Relaxed structures: Bi2S3

Biaxial strain was applied to Bi2S3 in the (0001) plane. Positive strain is tensile. The atoms and the rest of the lattice relaxed, so that the only stress is the imposed one.

Bi2S3 (R-3m), relaxed in r2SCAN+D3(BJ) (VASP):
{"group": "R-3m", "cell": {"a": 4.014, "c": 28.038}, "sites": [["Bi", "6c", 0, 0, 0.3997], ["S", "3a", 0, 0, 0], ["S", "6c", 0, 0, 0.2159]]}

Bi2S3 (R-3m), relaxed in rev-vdW-DF2 (VASP):
{"group": "R-3m", "cell": {"a": 4.033, "c": 27.761}, "sites": [["Bi", "6c", 0, 0, 0.4006], ["S", "3a", 0, 0, 0], ["S", "6c", 0, 0, 0.2137]]}

Bi2S3 (R-3m), relaxed in r2SCAN+D4 (VASP):
{"group": "R-3m", "cell": {"a": 4.019, "c": 28.205}, "sites": [["Bi", "6c", 0, 0, 0.3994], ["S", "3a", 0, 0, 0], ["S", "6c", 0, 0, 0.2166]]}

Bi2S3 (R-3m), relaxed in optB88-vdW (CP2K):
{"group": "R-3m", "cell": {"a": 4.099, "c": 27.763}, "sites": [["Bi", "6c", 0, 0, 0.4012], ["S", "3a", 0, 0, 0], ["S", "6c", 0, 0, 0.2126]]}

Bi2S3 (R-3m), -1.5% biaxial strain in the (0001) plane, relaxed in r2SCAN+D3(BJ) (VASP):
{"group": "R-3m", "cell": {"a": 3.953, "c": 28.475}, "sites": [["Bi", "6c", 0, 0, 0.3995], ["S", "3a", 0, 0, 0], ["S", "6c", 0, 0, 0.2157]]}

Bi2S3 (R-3m), -1.5% biaxial strain in the (0001) plane, relaxed in rev-vdW-DF2 (VASP):
{"group": "R-3m", "cell": {"a": 3.973, "c": 28.23}, "sites": [["Bi", "6c", 0, 0, 0.4003], ["S", "3a", 0, 0, 0], ["S", "6c", 0, 0, 0.2138]]}

Bi2S3 (R-3m), -1.5% biaxial strain in the (0001) plane, relaxed in r2SCAN+D4 (VASP):
{"group": "R-3m", "cell": {"a": 3.959, "c": 28.65}, "sites": [["Bi", "6c", 0, 0, 0.3992], ["S", "3a", 0, 0, 0], ["S", "6c", 0, 0, 0.2164]]}

Bi2S3 (R-3m), -1.5% biaxial strain in the (0001) plane, relaxed in optB88-vdW (CP2K):
{"group": "R-3m", "cell": {"a": 4.038, "c": 28.221}, "sites": [["Bi", "6c", 0, 0, 0.4009], ["S", "3a", 0, 0, 0], ["S", "6c", 0, 0, 0.2127]]}

Bi2S3 (R-3m), -0.75% biaxial strain in the (0001) plane, relaxed in r2SCAN+D3(BJ) (VASP):
{"group": "R-3m", "cell": {"a": 3.983, "c": 28.261}, "sites": [["Bi", "6c", 0, 0, 0.3996], ["S", "3a", 0, 0, 0], ["S", "6c", 0, 0, 0.2158]]}

Bi2S3 (R-3m), -0.75% biaxial strain in the (0001) plane, relaxed in rev-vdW-DF2 (VASP):
{"group": "R-3m", "cell": {"a": 4.003, "c": 27.999}, "sites": [["Bi", "6c", 0, 0, 0.4004], ["S", "3a", 0, 0, 0], ["S", "6c", 0, 0, 0.2138]]}

Bi2S3 (R-3m), -0.75% biaxial strain in the (0001) plane, relaxed in r2SCAN+D4 (VASP):
{"group": "R-3m", "cell": {"a": 3.989, "c": 28.431}, "sites": [["Bi", "6c", 0, 0, 0.3993], ["S", "3a", 0, 0, 0], ["S", "6c", 0, 0, 0.2165]]}

Bi2S3 (R-3m), -0.75% biaxial strain in the (0001) plane, relaxed in optB88-vdW (CP2K):
{"group": "R-3m", "cell": {"a": 4.069, "c": 27.993}, "sites": [["Bi", "6c", 0, 0, 0.4011], ["S", "3a", 0, 0, 0], ["S", "6c", 0, 0, 0.2127]]}

Bi2S3 (R-3m), +0.75% biaxial strain in the (0001) plane, relaxed in r2SCAN+D3(BJ) (VASP):
{"group": "R-3m", "cell": {"a": 4.043, "c": 27.825}, "sites": [["Bi", "6c", 0, 0, 0.3998], ["S", "3a", 0, 0, 0], ["S", "6c", 0, 0, 0.216]]}

Bi2S3 (R-3m), +0.75% biaxial strain in the (0001) plane, relaxed in rev-vdW-DF2 (VASP):
{"group": "R-3m", "cell": {"a": 4.064, "c": 27.525}, "sites": [["Bi", "6c", 0, 0, 0.4007], ["S", "3a", 0, 0, 0], ["S", "6c", 0, 0, 0.2137]]}

Bi2S3 (R-3m), +0.75% biaxial strain in the (0001) plane, relaxed in r2SCAN+D4 (VASP):
{"group": "R-3m", "cell": {"a": 4.049, "c": 27.98}, "sites": [["Bi", "6c", 0, 0, 0.3996], ["S", "3a", 0, 0, 0], ["S", "6c", 0, 0, 0.2167]]}

Bi2S3 (R-3m), +0.75% biaxial strain in the (0001) plane, relaxed in optB88-vdW (CP2K):
{"group": "R-3m", "cell": {"a": 4.13, "c": 27.531}, "sites": [["Bi", "6c", 0, 0, 0.4014], ["S", "3a", 0, 0, 0], ["S", "6c", 0, 0, 0.2126]]}

Bi2S3 (R-3m), +1.5% biaxial strain in the (0001) plane, relaxed in r2SCAN+D3(BJ) (VASP):
{"group": "R-3m", "cell": {"a": 4.073, "c": 27.606}, "sites": [["Bi", "6c", 0, 0, 0.4], ["S", "3a", 0, 0, 0], ["S", "6c", 0, 0, 0.2161]]}

Bi2S3 (R-3m), +1.5% biaxial strain in the (0001) plane, relaxed in rev-vdW-DF2 (VASP):
{"group": "R-3m", "cell": {"a": 4.094, "c": 27.291}, "sites": [["Bi", "6c", 0, 0, 0.4008], ["S", "3a", 0, 0, 0], ["S", "6c", 0, 0, 0.2138]]}

Bi2S3 (R-3m), +1.5% biaxial strain in the (0001) plane, relaxed in r2SCAN+D4 (VASP):
{"group": "R-3m", "cell": {"a": 4.079, "c": 27.755}, "sites": [["Bi", "6c", 0, 0, 0.3997], ["S", "3a", 0, 0, 0], ["S", "6c", 0, 0, 0.2167]]}

Bi2S3 (R-3m), +1.5% biaxial strain in the (0001) plane, relaxed in optB88-vdW (CP2K):
{"group": "R-3m", "cell": {"a": 4.161, "c": 27.296}, "sites": [["Bi", "6c", 0, 0, 0.4016], ["S", "3a", 0, 0, 0], ["S", "6c", 0, 0, 0.2126]]}

Bi2S3 (R-3m), +1.5% biaxial strain in the (0001) plane, other dimensions held, relaxed in r2SCAN+D3(BJ) (VASP):
{"group": "R-3m", "cell": {"a": 4.073, "c": 28.044}, "sites": [["Bi", "6c", 0, 0, 0.3992], ["S", "3a", 0, 0, 0], ["S", "6c", 0, 0, 0.2175]]}

Bi2S3 (R-3m), +1.5% biaxial strain in the (0001) plane, other dimensions held, relaxed in rev-vdW-DF2 (VASP):
{"group": "R-3m", "cell": {"a": 4.094, "c": 27.763}, "sites": [["Bi", "6c", 0, 0, 0.4], ["S", "3a", 0, 0, 0], ["S", "6c", 0, 0, 0.2153]]}

Bi2S3 (R-3m), +1.5% biaxial strain in the (0001) plane, other dimensions held, relaxed in r2SCAN+D4 (VASP):
{"group": "R-3m", "cell": {"a": 4.079, "c": 28.208}, "sites": [["Bi", "6c", 0, 0, 0.3989], ["S", "3a", 0, 0, 0], ["S", "6c", 0, 0, 0.2182]]}

Bi2S3 (R-3m), +1.5% biaxial strain in the (0001) plane, other dimensions held, relaxed in optB88-vdW (CP2K):
{"group": "R-3m", "cell": {"a": 4.161, "c": 27.761}, "sites": [["Bi", "6c", 0, 0, 0.4008], ["S", "3a", 0, 0, 0], ["S", "6c", 0, 0, 0.214]]}
